Monoclinic Mg6S5 from first principles

Mg6S5 was derived from Ca6S5 (C2/m) by replacing Ca by Mg.

Structure relaxed by r2SCAN in our DFT code. Also run on that structure: the hybrid HSE06 (our DFT code).

Computing times, on virtual CPUs of a shared AMD EPYC server
Method | k-points | One run
r2SCAN (our DFT code) | 5×5×4 | 38 s on 1 CPU
revTPSS (VASP) | 5×5×4 | not given
HSE06 (our DFT code) | 3×3×2 | 23 s on 1 CPU
HISS (our DFT code) | 3×3×2 | 27 s on 1 CPU
One run is the wall time to compute the 11-atom cell from scratch, at fixed geometry with those k-points, plus any analysis of its bands, orbitals and charges, which differs between methods.

The formation energy's elemental references include the S8 molecule. For the thermal conductivity, force constants were fitted to randomly displaced supercells, with k-meshes of their own, for the phonons' Boltzmann equation with three-phonon, four-phonon and isotope scattering. The crystal is perfect, ordered and at its 0 K volume, and conduction and scattering by electrons are left out. With r2SCAN or PBEsol, half of about 90 measured crystals came within a fifth and nine in ten within a factor of 2, not counting the softest and most anharmonic, for which no value is given. Heat that tunnels between modes is added, by Wigner's formula. Where vibrations are sensitive to thermal motion, as here, PBEsol has typically come out a sixth too low. A learned potential lacks long-range dipole forces, and is typically 10 to 25% from DFT.

Property | Method and value
Band gap (eV) | r2SCAN gives 1.49, HSE06 gives 1.70
Formation energy (eV/atom) | r2SCAN gives −1.415
Volume per atom (Å³) | r2SCAN gives 18.53
Mean lattice thermal conductivity at 300 K (W/(m K)) | r2SCAN gives 4.28

In r2SCAN the gap is indirect. N12 in the program VASP disagrees on the formation energy, giving −1.046 eV/atom.

At 0 K, r2SCAN finds no imaginary vibration at the zone centre.

data_Mg6S5
_symmetry_space_group_name_H-M 'C2/m'
_symmetry_Int_Tables_number 12
_cell_length_a 6.301
_cell_length_b 10.906
_cell_length_c 6.292
_cell_angle_alpha 90
_cell_angle_beta 109.46
_cell_angle_gamma 90
loop_
_atom_site_label
_atom_site_fract_x
_atom_site_fract_y
_atom_site_fract_z
S1 0 0 0
S2 0 0.3335 0
S3 0 0.1671 0.5
Mg1 0.7399 0 0.2563
Mg2 0.2572 0.1607 0.2544